Relaxed structures: Li2CdSnS4

Biaxial strain was applied to Li2CdSnS4 in the (001) plane. Positive strain is tensile. The atoms and the rest of the lattice relaxed, so that the only stress is the imposed one.

Li2CdSnS4 (I-42m), relaxed in PBEsol+D3(BJ) (GPAW):
{"group": "I-42m", "cell": {"a": 5.572, "c": 11.058}, "sites": [["Cd", "2a", 0, 0, 0], ["Li", "4d", 0, 0.5, 0.25], ["S", "8i", 0.2412, 0.2412, 0.6318], ["Sn", "2b", 0, 0, 0.5]]}

Li2CdSnS4 (I-42m), -3% biaxial strain in the (001) plane, relaxed in r2SCAN (our DFT code):
{"group": "I-42m", "cell": {"a": 5.493, "c": 11.759}, "sites": [["Cd", "2a", 0, 0, 0], ["Li", "4d", 0, 0.5, 0.25], ["S", "8i", 0.2396, 0.2396, 0.6286], ["Sn", "2b", 0, 0, 0.5]]}

Li2CdSnS4 (I-42m), -3% biaxial strain in the (001) plane, relaxed in PBEsol (our DFT code):
{"group": "I-42m", "cell": {"a": 5.451, "c": 11.701}, "sites": [["Cd", "2a", 0, 0, 0], ["Li", "4d", 0, 0.5, 0.25], ["S", "8i", 0.2414, 0.2414, 0.6294], ["Sn", "2b", 0, 0, 0.5]]}

Li2CdSnS4 (I-42m), -3% biaxial strain in the (001) plane, relaxed in PBEsol+D3(BJ) (GPAW):
{"group": "I-42m", "cell": {"a": 5.404, "c": 11.542}, "sites": [["Cd", "2a", 0, 0, 0], ["Li", "4d", 0, 0.5, 0.25], ["S", "8i", 0.2419, 0.2419, 0.6306], ["Sn", "2b", 0, 0, 0.5]]}

Li2CdSnS4 (I-42m), -1.5% biaxial strain in the (001) plane, relaxed in r2SCAN (our DFT code):
{"group": "I-42m", "cell": {"a": 5.578, "c": 11.544}, "sites": [["Cd", "2a", 0, 0, 0], ["Li", "4d", 0, 0.5, 0.25], ["S", "8i", 0.2391, 0.2391, 0.629], ["Sn", "2b", 0, 0, 0.5]]}

Li2CdSnS4 (I-42m), -1.5% biaxial strain in the (001) plane, relaxed in PBEsol (our DFT code):
{"group": "I-42m", "cell": {"a": 5.535, "c": 11.479}, "sites": [["Cd", "2a", 0, 0, 0], ["Li", "4d", 0, 0.5, 0.25], ["S", "8i", 0.241, 0.241, 0.6299], ["Sn", "2b", 0, 0, 0.5]]}

Li2CdSnS4 (I-42m), -1.5% biaxial strain in the (001) plane, relaxed in PBEsol+D3(BJ) (GPAW):
{"group": "I-42m", "cell": {"a": 5.488, "c": 11.307}, "sites": [["Cd", "2a", 0, 0, 0], ["Li", "4d", 0, 0.5, 0.25], ["S", "8i", 0.2416, 0.2416, 0.6311], ["Sn", "2b", 0, 0, 0.5]]}

Li2CdSnS4 (I-42m), +1.5% biaxial strain in the (001) plane, relaxed in r2SCAN (our DFT code):
{"group": "I-42m", "cell": {"a": 5.748, "c": 11.08}, "sites": [["Cd", "2a", 0, 0, 0], ["Li", "4d", 0, 0.5, 0.25], ["S", "8i", 0.2382, 0.2382, 0.6299], ["Sn", "2b", 0, 0, 0.5]]}

Li2CdSnS4 (I-42m), +1.5% biaxial strain in the (001) plane, relaxed in PBEsol (our DFT code):
{"group": "I-42m", "cell": {"a": 5.704, "c": 11.002}, "sites": [["Cd", "2a", 0, 0, 0], ["Li", "4d", 0, 0.5, 0.25], ["S", "8i", 0.2401, 0.2401, 0.631], ["Sn", "2b", 0, 0, 0.5]]}

Li2CdSnS4 (I-42m), +1.5% biaxial strain in the (001) plane, relaxed in PBEsol+D3(BJ) (GPAW):
{"group": "I-42m", "cell": {"a": 5.655, "c": 10.796}, "sites": [["Cd", "2a", 0, 0, 0], ["Li", "4d", 0, 0.5, 0.25], ["S", "8i", 0.2408, 0.2408, 0.6326], ["Sn", "2b", 0, 0, 0.5]]}

Li2CdSnS4 (I-42m), +3% biaxial strain in the (001) plane, relaxed in r2SCAN (our DFT code):
{"group": "I-42m", "cell": {"a": 5.833, "c": 10.829}, "sites": [["Cd", "2a", 0, 0, 0], ["Li", "4d", 0, 0.5, 0.25], ["S", "8i", 0.2377, 0.2377, 0.6305], ["Sn", "2b", 0, 0, 0.5]]}

Li2CdSnS4 (I-42m), +3% biaxial strain in the (001) plane, relaxed in PBEsol (our DFT code):
{"group": "I-42m", "cell": {"a": 5.788, "c": 10.742}, "sites": [["Cd", "2a", 0, 0, 0], ["Li", "4d", 0, 0.5, 0.25], ["S", "8i", 0.2397, 0.2397, 0.6318], ["Sn", "2b", 0, 0, 0.5]]}

Li2CdSnS4 (I-42m), +3% biaxial strain in the (001) plane, relaxed in PBEsol+D3(BJ) (GPAW):
{"group": "I-42m", "cell": {"a": 5.738, "c": 10.514}, "sites": [["Cd", "2a", 0, 0, 0], ["Li", "4d", 0, 0.5, 0.25], ["S", "8i", 0.2404, 0.2404, 0.6336], ["Sn", "2b", 0, 0, 0.5]]}

Li2CdSnS4 (I-42m), +3% biaxial strain in the (001) plane, other dimensions held, relaxed in r2SCAN (our DFT code):
{"group": "I-42m", "cell": {"a": 5.833, "c": 11.32}, "sites": [["Cd", "2a", 0, 0, 0], ["Li", "4d", 0, 0.5, 0.25], ["S", "8i", 0.2372, 0.2372, 0.627], ["Sn", "2b", 0, 0, 0.5]]}

Li2CdSnS4 (I-42m), +3% biaxial strain in the (001) plane, other dimensions held, relaxed in PBEsol (our DFT code):
{"group": "I-42m", "cell": {"a": 5.788, "c": 11.247}, "sites": [["Cd", "2a", 0, 0, 0], ["Li", "4d", 0, 0.5, 0.25], ["S", "8i", 0.2392, 0.2392, 0.628], ["Sn", "2b", 0, 0, 0.5]]}

Li2CdSnS4 (I-42m), +3% biaxial strain in the (001) plane, other dimensions held, relaxed in PBEsol+D3(BJ) (GPAW):
{"group": "I-42m", "cell": {"a": 5.738, "c": 11.06}, "sites": [["Cd", "2a", 0, 0, 0], ["Li", "4d", 0, 0.5, 0.25], ["S", "8i", 0.2399, 0.2399, 0.6295], ["Sn", "2b", 0, 0, 0.5]]}
